Tetragonal VWRu from first principles

The starting structure is a calculated one from the Alexandria database (agm005637928).

How was it computed?
The geometry is from r2SCAN (VASP, 500 eV cutoff) under symmetry constraints. Single-point runs followed with the hybrid HSE06 (VASP) and LDA+SOC (VASP). Values from PBEsol (Quantum ESPRESSO) follow a separate relaxation.

Computing times, on virtual CPUs of a shared Intel Xeon server
Method | k-points | One run
r2SCAN (VASP) | 12×12×4 | not given
r2SCAN (GPAW) | 12×12×4 | 2 min on 8 CPUs
PBEsol (Quantum ESPRESSO) | 12×12×4 | not given
LDA+SOC (VASP) | 12×12×4 | not given
MGGAC (VASP) | 12×12×4 | not given
HSE06 (VASP) | 12×12×4 | not given
PBEsol+DMFT (w2dynamics) | 12×12×4 | not given
One run is the wall time to compute the 6-atom cell from scratch, at fixed geometry with those k-points, plus any analysis of its bands, orbitals and charges, which differs between methods. HSE06 (VASP) takes its exact exchange from every second k-point along each axis. DMFT's k-points and times are for primitive cells, which can have fewer atoms, and one run covers its bands and all the iterations of its loop.

HSE06 tends to make a metal's bands too wide and its moments too large, so a GGA is often nearer to measurement. The density of states is a broadened average over interpolated bands, and can be 20% or more from the value at the Fermi level itself.

Where are the atoms?
The crystal is tetragonal (P4/nmm). Its primitive cell in extended XYZ format, in Å:
6
Lattice="3.0474 0 0 0 3.0474 0 0 0 9.281" pbc="T T T"
V 1.524 0 2.247
V 0 1.524 7.034
Ru 1.524 0 8.357
Ru 0 1.524 0.924
W 1.524 0 5.426
W 0 1.524 3.855

What does the calculation predict?
Formation energy (eV/atom): r2SCAN gives −0.120, PBEsol gives −0.075
Volume per atom (Å³): r2SCAN gives 14.37, PBEsol gives 14.06
Density of states at E_F (states/eV per atom): r2SCAN gives 0.63, HSE06 gives 0.40, PBEsol gives 0.71, LDA+SOC gives 0.75

It has no band gap in r2SCAN, and the states at the Fermi level are mainly Ru d and V d. It has none in HSE06 either. Dynamical mean-field theory (PBEsol+DMFT in w2dynamics; U = 4.7 eV and J = 0.62 eV on Ru d; U = 4.9 eV and J = 0.64 eV on V d) describes the paramagnet at 600 K. Such results depend on U and J. The paramagnet is a Fermi liquid. It has a mass enhancement of 1.2 and no large unscreened d moment.

What is known of its stability?
At 0 K, the machine-learned potential PET-OMat-S finds no imaginary vibration in a supercell of 24 atoms.